Relaxed structures: V2Sn2S3Se5

In V2Sn2S3Se5, the spins of the V atoms were started parallel, alternating in sign from one plane of V to the next, or absent. The atoms, the lattice and the sizes of the moments relaxed in each state.

V2Sn2S3Se5 (P3m1), spins ferromagnetic, unstable to distortion according to a learned potential, relaxed in rev-vdW-DF2 (VASP):
{"group": "P3m1", "cell": {"a": 3.605, "c": 23.445}, "sites": [["S", "1b", "1/3", "2/3", 0.0493], ["S", "1b", "1/3", "2/3", 0.5727], ["S", "1c", "2/3", "1/3", 0.4435], ["Se", "1b", "1/3", "2/3", 0.3149], ["Se", "1b", "1/3", "2/3", 0.8174], ["Se", "1c", "2/3", "1/3", 0.1711], ["Se", "1c", "2/3", "1/3", 0.6934], ["Se", "1c", "2/3", "1/3", 0.9334], ["Sn", "1a", 0, 0, 0.2429], ["Sn", "1a", 0, 0, 0.5081], ["V", "1a", 0, 0, 0.7551], ["V", "1a", 0, 0, 0.9981]]}

V2Sn2S3Se5 (started in P3m1), spins alternating (10-10) planes, relaxed in rev-vdW-DF2 (VASP):
{"group": "Cm", "cell": {"a": 6.259, "b": 3.581, "c": 23.458, "beta": 90.21}, "sites": [["S", "2a", 0.1671, 0.5, 0.5566], ["S", "2a", 0.3313, 0, 0.4271], ["S", "2a", 0.3379, 0, 0.95], ["Se", "2a", 0.1638, 0.5, 0.3067], ["Se", "2a", 0.1674, 0.5, 0.0667], ["Se", "2a", 0.1693, 0.5, 0.8295], ["Se", "2a", 0.3318, 0, 0.6854], ["Se", "2a", 0.334, 0, 0.182], ["Sn", "2a", 0.0004, 0, 0.7575], ["Sn", "2a", 0.4993, 0.5, 0.4918], ["V", "2a", 0.0009, 0, 0.2447], ["V", "2a", 0.4968, 0.5, 0.0019]]}

V2Sn2S3Se5 (P3m1), no spin, relaxed in rev-vdW-DF2 (VASP):
{"group": "P3m1", "cell": {"a": 3.561, "c": 23.817}, "sites": [["S", "1b", "1/3", "2/3", 0.0521], ["S", "1b", "1/3", "2/3", 0.5711], ["S", "1c", "2/3", "1/3", 0.4427], ["Se", "1b", "1/3", "2/3", 0.3145], ["Se", "1b", "1/3", "2/3", 0.8169], ["Se", "1c", "2/3", "1/3", 0.1714], ["Se", "1c", "2/3", "1/3", 0.6923], ["Se", "1c", "2/3", "1/3", 0.9351], ["Sn", "1a", 0, 0, 0.2429], ["Sn", "1a", 0, 0, 0.5069], ["V", "1a", 0, 0, 0.7547], ["V", "1a", 0, 0, 0.9993]]}
